Au3MgZn2 (P-3m1)

Au3MgZn2 was modelled from AuZn (Pm-3m) by replacing 33.3% of the Zn by Mg in an ordered pattern.

Method
Structure relaxed by PBEsol in the program VASP. Relaxed separately: the machine-learned potential SevenNet-l3i5.

Computing times, on virtual CPUs of a shared server
Method | k-points | One run
PBEsol (VASP) | 9×9×6 | 52 s on 1 CPU
r2SCAN+D4 (VASP) | 9×9×6 | 3.6 min on 4 CPUs
SevenNet-l3i5 | n/a | under 1 s on 1 CPU
One run is the wall time to compute the 6-atom cell from scratch, at fixed geometry with those k-points, plus any analysis of its bands, orbitals and charges, which differs between methods.

The plasma energy is the unscreened one, from the bands' slopes on the Fermi surface, which was sampled on a fine grid of its own, and not on the k-mesh. It is not the plasmon's energy, which is shifted by transitions between bands. Among metals that have been measured, Drude fits to optical data mostly come within 10% of such values for simple and noble metals. They are up to about 40% lower for transition metals and their compounds, and lower still for strongly correlated ones. The mean over directions is a root mean square. Spin-orbit coupling can matter with Au: in tests on metals with 5d elements, it lowered the plasma energy by 5% typically and 17% at most. The product ρλ of resistivity and mean free path follows from the Fermi surface alone, which was sampled on a fine grid of its own, and not on the k-mesh. It assumes one mean free path λ for all electrons, and gives neither ρ nor λ by itself. The smaller it is, the less resistivity a thin film's or wire's surfaces add. As a guide to real films it is rough: among metals that have been measured, fits to resistivity against thickness match it for some, and are larger for most, at times tenfold. The mean over directions is a harmonic one. Spin-orbit coupling can matter with Au: in tests on W and Pt, it raised ρλ by 10 to 25%.

Structure
The crystal is trigonal (P-3m1). Its primitive cell in JSON:
{"lattice_angstrom": [[3.1645, 0.0, 3.1645], [0.0, 3.1645, 3.1645], [-3.1914, -3.1914, 3.1914]], "species": ["Mg", "Zn", "Zn", "Au", "Au", "Au"], "fractional": [[0.3333, 0.3333, 0.8333], [0.6667, 0.6667, 0.1301], [0.0, 0.0, 0.5365], [0.0, 0.0, 0.0456], [0.3333, 0.3333, 0.3333], [0.6667, 0.6667, 0.6211]]}

Stability
At 0 K, PBEsol finds no imaginary vibration at the zone centre, though SevenNet-l3i5 finds almost no stiffness against one strain. Its PBEsol energy of mixing from AuZn and AuMg in the Pm-3m structure is −14 meV/atom.

Properties
Method | Formation energy (eV/atom) | Volume per atom (Å³) | Drude plasma energy (mean over directions), in eV | Resistivity times mean free path, ρλ (mean over directions), in 10⁻¹⁶ Ω m²
PBEsol | −0.362 | 15.98 | 8.03 | 9.94
SevenNet-l3i5 | −0.361 | 16.86 | n/a | n/a

It has no band gap in PBEsol.